Crystal record: Sc4CuSeS2 (P2/m)

Sc4CuSeS2 was modelled from Y4CuSeS2 (P2/m) by replacing Y by Sc.

r2SCAN: meta-GGA DFT (VASP), gave the structure
PBEsol: plane-wave DFT (VASP), relaxed for itself
MACE-MPA-0: machine-learned potential, relaxed for itself
TM: meta-GGA DFT (VASP), relaxed for itself

Computing times, on virtual CPUs of a shared AMD EPYC server
Method | k-points | One run
r2SCAN (VASP) | 6×10×6 | not given
r2SCAN (GPAW) | 6×10×6 | 6.8 min on 8 CPUs
PBEsol (VASP) | 6×10×6 | not given
TM (VASP) | 6×10×6 | not given
MACE-MPA-0 | n/a | under 1 s on 1 CPU
One run is the wall time to compute the 8-atom cell from scratch, at fixed geometry with those k-points, plus any analysis of its bands, orbitals and charges, which differs between methods.

The formation energy's elemental references include the S8 molecule. TM is Tao and Mo's meta-GGA, which comes from an expansion of the density matrix. The density of states is a broadened average over interpolated bands, and can be 20% or more from the value at the Fermi level itself.

The crystal is monoclinic (P2/m). Its primitive cell in POSCAR format:
Sc4CuSeS2
1.0
6.4998 0 0.0041
0 3.6797 0
-2.0807 0 6.2479
S Cu Se Sc
2 1 1 4
Direct
0 0.5 0.5
0.5 0 0.5
0 0 0
0.5 0.5 0
0.2367 0 0.7404
0.7633 0 0.2596
0.2447 0.5 0.2541
0.7553 0.5 0.7459

Property | Method and value
Formation energy (eV/atom) | r2SCAN gives −1.534, PBEsol gives −1.433, MACE-MPA-0 gives −1.365, TM gives −1.410
Volume per atom (Å³) | r2SCAN gives 18.68, PBEsol gives 17.95, MACE-MPA-0 gives 18.61, TM gives 18.33
Bulk modulus (GPa) | MACE-MPA-0 gives 87
Density of states at E_F (states/eV per atom) | r2SCAN gives 0.58, PBEsol gives 0.60, TM gives 0.60

It has no band gap in r2SCAN, and the states at the Fermi level are mainly Sc d.

At 0 K, MACE-MPA-0 finds no imaginary vibration in a supercell of 64 atoms.